Computed properties of Y4Pt3Pb (Pmm2)

This crystal was modelled from Y4Pt3Ge (Pmm2) by replacing Ge by Pb.

r2SCAN: meta-GGA DFT (our DFT code), gave the structure
HSE06: hybrid DFT (our DFT code), relaxed for itself
PBEsol: plane-wave DFT (our DFT code), relaxed for itself
MACE-MPA-0: machine-learned potential, relaxed for itself

Computing times, on virtual CPUs of a shared AMD EPYC server
Method | k-points | One run
r2SCAN (our DFT code) | 10×9×4 | 2.3 min on 1 CPU
PBEsol (our DFT code) | 10×9×4 | 82 s on 1 CPU
r2SCAN+SOC (our DFT code) | 10×9×4 | 2.3 min on 4 CPUs
MS1 (VASP) | 10×9×4 | not given
HSE06 (our DFT code) | 8×7×3 | 73 s on 6 CPUs
HISS (our DFT code) | 8×7×3 | 1.8 min on 6 CPUs
MACE-MPA-0 | n/a | under 1 s on 1 CPU
One run is the wall time to compute the 8-atom cell from scratch, at fixed geometry with those k-points, plus any analysis of its bands, orbitals and charges, which differs between methods.

HSE06 tends to make a metal's bands too wide and its moments too large, so a GGA is often nearer to measurement. The density of states is a broadened average over interpolated bands, and can be 20% or more from the value at the Fermi level itself.

The crystal is orthorhombic (Pmm2). Its primitive cell in extended XYZ format, in Å:
8
Lattice="3.8687 0 0 0 4.5281 0 0 0 10.8254" pbc="T T T"
Pb 1.934 2.264 0.61
Y 0 0 10.703
Y 0 2.264 3.184
Y 1.934 0 5.43
Y 1.934 2.264 8.225
Pt 0 0 7.832
Pt 0 2.264 6.015
Pt 1.934 0 2.542

At 0 K, PBEsol finds no imaginary vibration at the zone centre.

Formation energy (eV/atom): r2SCAN gives −1.150, HSE06 gives −1.176, PBEsol gives −1.013, MACE-MPA-0 gives −1.031
Volume per atom (Å³): r2SCAN gives 23.70, HSE06 gives 23.68, PBEsol gives 22.97, MACE-MPA-0 gives 24.12
Bulk modulus (GPa): r2SCAN gives 95, HSE06 gives 92, PBEsol gives 97, MACE-MPA-0 gives 84
Density of states at E_F (states/eV per atom): r2SCAN gives 0.73, HSE06 gives 0.61, PBEsol gives 0.77
Shear modulus (GPa): r2SCAN gives 27, HSE06 gives 24, PBEsol gives 31, MACE-MPA-0 gives 28
Debye temperature from elasticity (K): r2SCAN gives 192, HSE06 gives 182, PBEsol gives 204, MACE-MPA-0 gives 196
Highest phonon at Γ (cm⁻¹): HSE06 gives 184, PBEsol gives 187, MACE-MPA-0 gives 165

It has no band gap in r2SCAN. It has none in HSE06 or HISS either.